Relaxed structures: CoPt2

Films of CoPt2 with (100) faces were cut to different thicknesses. Each has the bulk's composition, and bare surfaces. Indices refer to the conventional cell of the ordered crystal (I4/mmm). On the cubic axes of the simpler crystal in which Co and Pt aren't told apart, (100) is of the type {110}. The in-plane lattice was held at the bulk's, and all atoms relaxed.

The (100) surface of CoPt2 (I4/mmm), 4.0 Å film, spin-polarized, relaxed in r2SCAN:
9
Lattice="11.461 0 0 0 2.709 0 0 0 15.6931" pbc="T T F"
Pt 1.791 1.355 6.534
Pt 9.67 1.355 6.534
Co 5.73 1.355 6.704
Co 0 0 7.847
Pt 3.866 0 7.847
Pt 7.595 0 7.847
Co 5.73 1.355 8.989
Pt 1.791 1.355 9.159
Pt 9.67 1.355 9.159

The (100) surface of CoPt2 (I4/mmm), 4.0 Å film, spin-polarized, relaxed in PBEsol:
9
Lattice="11.2986 0 0 0 2.6931 0 0 0 15.6931" pbc="T T F"
Pt 1.727 1.347 6.528
Pt 9.571 1.347 6.528
Co 5.649 1.347 6.742
Co 0 0 7.847
Pt 3.772 0 7.847
Pt 7.527 0 7.847
Co 5.649 1.347 8.951
Pt 1.727 1.347 9.165
Pt 9.571 1.347 9.165

The (100) surface of CoPt2 (I4/mmm), 5.4 Å film, spin-polarized, relaxed in r2SCAN:
12
Lattice="11.461 0 0 0 2.709 0 0 0 17.0396" pbc="T T F"
Co 5.73 1.355 6.301
Pt 1.403 1.355 6.82
Pt 10.058 1.355 6.82
Pt 3.749 0 7.189
Pt 7.712 0 7.189
Co 0 0 8.477
Co 5.73 1.355 8.562
Pt 1.981 1.355 9.851
Pt 9.48 1.355 9.851
Pt 4.327 0 10.22
Pt 7.134 0 10.22
Co 0 0 10.738

The (100) surface of CoPt2 (I4/mmm), 5.4 Å film, spin-polarized, relaxed in PBEsol:
12
Lattice="11.2986 0 0 0 2.6931 0 0 0 17.0396" pbc="T T F"
Co 5.649 1.347 6.292
Pt 1.407 1.347 6.88
Pt 9.892 1.347 6.88
Pt 3.723 0 7.241
Pt 7.576 0 7.241
Co 0 0 8.507
Co 5.649 1.347 8.533
Pt 1.927 1.347 9.799
Pt 9.372 1.347 9.799
Pt 4.242 0 10.16
Pt 7.056 0 10.16
Co 0 0 10.748

The (100) surface of CoPt2 (I4/mmm), 6.7 Å film, spin-polarized, relaxed in r2SCAN:
15
Lattice="11.461 0 0 0 2.709 0 0 0 18.3862" pbc="T T F"
Pt 1.669 1.355 6.558
Pt 9.792 1.355 6.558
Co 5.73 1.355 6.801
Pt 3.847 0 7.661
Pt 7.614 0 7.661
Co 0 0 7.948
Pt 1.881 1.355 9.193
Co 5.73 1.355 9.193
Pt 9.58 1.355 9.193
Co 0 0 10.438
Pt 3.847 0 10.725
Pt 7.614 0 10.725
Co 5.73 1.355 11.586
Pt 1.669 1.355 11.829
Pt 9.792 1.355 11.829

The (100) surface of CoPt2 (I4/mmm), 6.7 Å film, spin-polarized, relaxed in PBEsol:
15
Lattice="11.2986 0 0 0 2.6931 0 0 0 18.3862" pbc="T T F"
Pt 1.664 1.347 6.577
Pt 9.635 1.347 6.577
Co 5.649 1.347 6.772
Pt 3.81 0 7.707
Pt 7.489 0 7.707
Co 0 0 7.944
Pt 1.844 1.347 9.193
Co 5.649 1.347 9.193
Pt 9.454 1.347 9.193
Co 0 0 10.442
Pt 3.81 0 10.679
Pt 7.489 0 10.679
Co 5.649 1.347 11.614
Pt 1.664 1.347 11.809
Pt 9.635 1.347 11.809
